Crystal record: Ti2VBi (P4/mmm)

This crystal was derived from Ti2TaBi (P4/mmm) by replacing Ta by V.

How was it computed?
r2SCAN: meta-GGA DFT (our DFT code), gave the structure
HSE06: hybrid DFT (our DFT code), relaxed for itself
PBEsol: plane-wave DFT (our DFT code), relaxed for itself

Computing times, on virtual CPUs of a shared AMD EPYC server
Method | k-points | One run
r2SCAN (our DFT code) | 12×12×7 | 34 s on 1 CPU
r2SCAN (VASP) | 12×12×7 | not given
PBEsol (our DFT code) | 12×12×7 | 24 s on 1 CPU
MS-B86bl (VASP) | 12×12×7 | not given
LAK (VASP) | 12×12×7 | not given
HSE06 (our DFT code) | 10×10×6 | 32 s on 4 CPUs
HSE12s (our DFT code) | 10×10×6 | 34 s on 4 CPUs
RPA@r2SCAN (VASP) | n/a | not given
One run is the wall time to compute the 4-atom cell from scratch, at fixed geometry with those k-points, plus any analysis of its bands, orbitals and charges, which differs between methods. The RPA's time for a cell covers about twenty starts of its program, on the primitive cell and several k-meshes, which count as one run.

HSE06 tends to make a metal's bands too wide and its moments too large, so a GGA is often nearer to measurement. The density of states is a broadened average over interpolated bands, and can be 20% or more from the value at the Fermi level itself.

Where are the atoms?
The crystal is tetragonal (P4/mmm). Its primitive cell in extended XYZ format, in Å:
4
Lattice="3.4527 0 0 0 3.4527 0 0 0 5.9511" pbc="T T T"
Ti 0 0 1.352
Ti 0 0 4.599
V 1.726 1.726 0
Bi 1.726 1.726 2.976

What does the calculation predict?
Formation energy (eV/atom): r2SCAN gives −0.066, HSE06 gives −0.101, PBEsol gives −0.076
Volume per atom (Å³): r2SCAN gives 17.74, HSE06 gives 17.47, PBEsol gives 17.26
Bulk modulus (GPa): PBEsol gives 127
Density of states at E_F (states/eV per atom): r2SCAN gives 0.88, HSE06 gives 0.68, PBEsol gives 0.89
Shear modulus (GPa): PBEsol gives 54
Debye temperature from elasticity (K): PBEsol gives 323

It has no band gap in r2SCAN, and the states at the Fermi level are mainly Ti d and V d. It has none in HSE06 or HSE12s either. LAK in the program VASP disagrees on the formation energy, giving 0.072 eV/atom.

What is known of its stability?
At 0 K, r2SCAN finds no imaginary vibration at the zone centre, though the hybrid HSE12s in our DFT code finds it unstable against strain. The RPA's numerical error is about 5 meV per atom in a crystal with a clear gap and 15 in one without, or at times three times that, so it doesn't resolve smaller differences. In RPA@r2SCAN (VASP), at the r2SCAN geometry, this crystal's formation energy from the elements is −0.100 eV/atom.